Trigonal LaScF6 from first principles

LaScF6 was modelled from LuScF6 (P-3m1; itself made from LuF3 by substitution) by replacing Lu by La.

VASP relaxed the cell in PBE, with PBE PAW potentials (F, Sc_sv, La), a 520 eV cutoff, Gaussian smearing of 0.02 eV. A copy was also relaxed with the machine-learned potential SevenNet-l3i5+D3(BJ) and WC (Quantum ESPRESSO).

Computing times, on virtual CPUs of a shared server
Method | k-points | One run
PBE (VASP) | 8×8×3 | not given
WC (Quantum ESPRESSO) | 8×8×3 | 5.8 min on 2 CPUs
SevenNet-l3i5+D3(BJ) | n/a | under 1 s on 1 CPU
One run is the wall time to compute the 8-atom cell from scratch, at fixed geometry with those k-points, plus any analysis of its bands, orbitals and charges, which differs between methods.

A machine-learned potential finds that this structure, once disturbed, distorts and gains at least 49 meV per atom.

The crystal is trigonal (P-3m1). Its primitive cell in fractional coordinates:
a, b, c = 4.021, 4.021, 8.713 Å; α, β, γ = 90°, 90°, 120°
F 0.3333 0.6667 0.072
F 0.6667 0.3333 0.928
F 0 0 0.7303
F 0.3333 0.6667 0.5296
F 0.6667 0.3333 0.4704
F 0 0 0.2697
Sc 0 0 0.5
La 0 0 0

La has 8 F at 2.35 to 2.40 Å; Sc has 8 F at 2.01 to 2.34 Å.

Property | PBE | SevenNet-l3i5+D3(BJ) | WC
Band gap (eV) | 5.10 | n/a | 5.35
Formation energy (eV/atom) | −3.922 | −3.992 | −3.955
Volume per atom (Å³) | 15.25 | 14.82 | 14.67
Bulk modulus (GPa) | n/a | 89 | n/a
Highest TO phonon at Γ (cm⁻¹) | n/a | 578 | n/a

In PBE the gap is indirect; the valence edge is mainly F p; the conduction edge is mainly Sc d and La f. r2SCAN in the program GPAW has no result, as it didn't converge within the allowed steps.

At 0 K, local-orbital PBE in the program SIESTA finds it unstable, with imaginary vibration at the zone centre (down to 178i cm⁻¹).